Relaxed structures: KNbO3

In KNbO3, one Nb atom in 7 was replaced by Li, Ca or Co. All runs used one cell of 35 atoms, in which the atoms and the lattice relaxed.

KNbO3 (R3m), relaxed in vdW-DF3-opt2 (Quantum ESPRESSO):
{"group": "R3m", "cell": {"a": 5.679, "c": 6.975}, "sites": [["K", "3a", 0, 0, 0.9985], ["Nb", "3a", 0, 0, 0.5094], ["O", "9b", 0.167, 0.3341, 0.3174]]}

Li substituting for Nb in KNbO3 (R3m), 1 in 7, relaxed in r2SCAN (our DFT code):
{"group": "R3", "cell": {"a": 15.118, "c": 7.026}, "sites": [["K", "3a", 0, 0, 0.9919], ["K", "9b", 0.0461, 0.2331, 0.6551], ["K", "9b", 0.1463, 0.7128, 0.9955], ["Li", "3a", 0, 0, 0.4918], ["Nb", "9b", 0.0441, 0.2327, 0.1676], ["Nb", "9b", 0.1446, 0.7107, 0.4831], ["O", "9b", 0, 0.5, 0.992], ["O", "9b", 0.0246, 0.6214, 0.3336], ["O", "9b", 0.0252, 0.125, 0.3124], ["O", "9b", 0.0699, 0.3579, 0.9836], ["O", "9b", 0.0722, 0.8552, 0.9917], ["O", "9b", 0.125, 0.0998, 0.6716], ["O", "9b", 0.1885, 0.4496, 0.6589]]}

Li substituting for Nb in KNbO3 (R3m), 1 in 7, relaxed in PBEsol (our DFT code):
{"group": "R3", "cell": {"a": 15.062, "c": 7.0}, "sites": [["K", "3a", 0, 0, 0.9919], ["K", "9b", 0.0461, 0.2329, 0.655], ["K", "9b", 0.1465, 0.7127, 0.9956], ["Li", "3a", 0, 0, 0.4919], ["Nb", "9b", 0.0443, 0.2331, 0.1669], ["Nb", "9b", 0.1445, 0.711, 0.4838], ["O", "9b", 0, 0.5, 0.992], ["O", "9b", 0.0241, 0.6211, 0.3331], ["O", "9b", 0.0251, 0.1247, 0.3129], ["O", "9b", 0.0697, 0.3575, 0.9842], ["O", "9b", 0.0725, 0.8553, 0.9918], ["O", "9b", 0.1247, 0.0996, 0.6711], ["O", "9b", 0.1886, 0.4495, 0.6589]]}

Li substituting for Nb in KNbO3 (R3m), 1 in 7, relaxed in vdW-DF3-opt2 (Quantum ESPRESSO):
{"group": "R3", "cell": {"a": 15.108, "c": 7.019}, "sites": [["K", "3a", 0, 0, 0.992], ["K", "9b", 0.0462, 0.2334, 0.6554], ["K", "9b", 0.1461, 0.7128, 0.9952], ["Li", "3a", 0, 0, 0.4921], ["Nb", "9b", 0.044, 0.2327, 0.1675], ["Nb", "9b", 0.1447, 0.7107, 0.483], ["O", "9b", 0.0241, 0.6208, 0.3324], ["O", "9b", 0.025, 0.1241, 0.3142], ["O", "9b", 0.0699, 0.3574, 0.9849], ["O", "9b", 0.0724, 0.8555, 0.9918], ["O", "9b", 0.1241, 0.0991, 0.6697], ["O", "9b", 0.1667, 0.8333, 0.3253], ["O", "9b", 0.1888, 0.4498, 0.6588]]}

Li substituting for Nb in KNbO3 (R3m), 1 in 7, relaxed in r2SCAN+rVV10 (our DFT code):
{"group": "R3", "cell": {"a": 15.061, "c": 6.998}, "sites": [["K", "3a", 0, 0, 0.008], ["K", "9b", 0.0461, 0.8128, 0.6714], ["K", "9b", 0.1461, 0.4333, 0.0113], ["Li", "3a", 0, 0, 0.5079], ["Nb", "9b", 0.0439, 0.8114, 0.184], ["Nb", "9b", 0.1447, 0.4341, 0.4987], ["O", "9b", 0, 0.5, 0.008], ["O", "9b", 0.0242, 0.4033, 0.3487], ["O", "9b", 0.025, 0.9007, 0.3299], ["O", "9b", 0.07, 0.7124, 0.0007], ["O", "9b", 0.0723, 0.2169, 0.0078], ["O", "9b", 0.1243, 0.0251, 0.6862], ["O", "9b", 0.1888, 0.739, 0.6749]]}

Ca substituting for Nb in KNbO3 (R3m), 1 in 7, spin-polarized, relaxed in r2SCAN (our DFT code):
{"group": "R3", "cell": {"a": 15.306, "c": 7.146}, "sites": [["Ca", "3a", 0, 0, 0.4873], ["K", "3a", 0, 0, 0.0035], ["K", "9b", 0.0497, 0.2395, 0.6675], ["K", "9b", 0.1457, 0.7144, 0.9961], ["Nb", "9b", 0.0499, 0.2435, 0.1803], ["Nb", "9b", 0.1534, 0.7169, 0.506], ["O", "9b", 0.0007, 0.4978, 0.9957], ["O", "9b", 0.0246, 0.1279, 0.2954], ["O", "9b", 0.025, 0.6247, 0.3177], ["O", "9b", 0.0659, 0.8426, 0.9954], ["O", "9b", 0.0702, 0.3568, 0.9781], ["O", "9b", 0.1301, 0.1154, 0.6636], ["O", "9b", 0.1889, 0.4534, 0.647]]}

Ca substituting for Nb in KNbO3 (R3m), 1 in 7, spin-polarized, relaxed in r2SCAN+rVV10 (our DFT code):
{"group": "R3", "cell": {"a": 15.237, "c": 7.113}, "sites": [["Ca", "3a", 0, 0, 0.5124], ["K", "3a", 0, 0, 0.9975], ["K", "9b", 0.0476, 0.8126, 0.6703], ["K", "9b", 0.1431, 0.4272, 0.0005], ["Nb", "9b", 0.0502, 0.8196, 0.1611], ["Nb", "9b", 0.14, 0.4235, 0.4879], ["O", "9b", 0.0141, 0.8844, 0.3366], ["O", "9b", 0.0231, 0.4034, 0.3554], ["O", "9b", 0.0667, 0.7086, 0.0144], ["O", "9b", 0.0684, 0.2129, 0.0192], ["O", "9b", 0.1274, 0.0245, 0.7041], ["O", "9b", 0.1649, 0.3339, 0.3369], ["O", "9b", 0.1764, 0.7335, 0.6706]]}

Ca substituting for Nb in KNbO3 (R3m), 1 in 7, spin-polarized, relaxed in HSE06 (our DFT code):
{"group": "R3", "cell": {"a": 15.343, "c": 7.158}, "sites": [["Ca", "3a", 0, 0, 0.4857], ["K", "3a", 0, 0, 0.0065], ["K", "9b", 0.0505, 0.2399, 0.67], ["K", "9b", 0.1467, 0.7153, 0.9951], ["Nb", "9b", 0.0505, 0.2445, 0.1835], ["Nb", "9b", 0.1574, 0.7174, 0.5063], ["O", "9b", 0.0006, 0.4971, 0.9954], ["O", "9b", 0.0254, 0.6252, 0.3134], ["O", "9b", 0.0259, 0.1296, 0.2945], ["O", "9b", 0.0635, 0.8407, 0.9937], ["O", "9b", 0.0704, 0.3577, 0.979], ["O", "9b", 0.1302, 0.1138, 0.664], ["O", "9b", 0.1885, 0.4535, 0.6475]]}

Co substituting for Nb in KNbO3 (R3m), 1 in 7, spin-polarized, relaxed in r2SCAN (our DFT code):
{"group": "R3", "cell": {"a": 14.97, "c": 6.974}, "sites": [["Co", "3a", 0, 0, 0.5249], ["K", "3a", 0, 0, 0.0044], ["K", "9b", 0.0464, 0.2357, 0.6644], ["K", "9b", 0.1463, 0.7143, 0.0003], ["Nb", "9b", 0.0473, 0.2363, 0.1813], ["Nb", "9b", 0.1428, 0.7161, 0.5127], ["O", "9b", 0.024, 0.6177, 0.3157], ["O", "9b", 0.0258, 0.1215, 0.3186], ["O", "9b", 0.0702, 0.856, 0.9804], ["O", "9b", 0.0713, 0.3581, 0.9818], ["O", "9b", 0.1134, 0.0909, 0.6437], ["O", "9b", 0.1669, 0.8308, 0.3151], ["O", "9b", 0.1915, 0.4537, 0.6494]]}

Co substituting for Nb in KNbO3 (R3m), 1 in 7, spin-polarized, relaxed in PBEsol (our DFT code) (doubtful):
{"group": "R3", "cell": {"a": 14.8, "c": 6.864}, "sites": [["Co", "3a", 0, 0, 0.5048], ["K", "3a", 0, 0, 0.9934], ["K", "9b", 0.0469, 0.2366, 0.6635], ["K", "9b", 0.1438, 0.714, 0.9968], ["Nb", "9b", 0.0448, 0.2333, 0.1791], ["Nb", "9b", 0.1442, 0.7137, 0.4999], ["O", "9b", 0.0219, 0.6166, 0.3151], ["O", "9b", 0.0239, 0.1165, 0.3291], ["O", "9b", 0.0715, 0.8583, 0.9846], ["O", "9b", 0.0717, 0.3574, 0.9899], ["O", "9b", 0.112, 0.0902, 0.6463], ["O", "9b", 0.1661, 0.8315, 0.3169], ["O", "9b", 0.1916, 0.4542, 0.6525]]}

Co substituting for Nb in KNbO3 (R3m), 1 in 7, spin-polarized, relaxed in r2SCAN+rVV10 (our DFT code):
{"group": "R3", "cell": {"a": 14.908, "c": 6.938}, "sites": [["Co", "3a", 0, 0, 0.5221], ["K", "3a", 0, 0, 0.0023], ["K", "9b", 0.0464, 0.2359, 0.6639], ["K", "9b", 0.1458, 0.7143, 0.9994], ["Nb", "9b", 0.0468, 0.2357, 0.1807], ["Nb", "9b", 0.143, 0.7157, 0.5105], ["O", "9b", 0.024, 0.6177, 0.316], ["O", "9b", 0.0254, 0.1204, 0.3203], ["O", "9b", 0.0706, 0.8566, 0.9812], ["O", "9b", 0.0713, 0.3577, 0.9832], ["O", "9b", 0.1137, 0.0912, 0.6443], ["O", "9b", 0.1667, 0.8307, 0.3155], ["O", "9b", 0.1913, 0.4539, 0.6499]]}
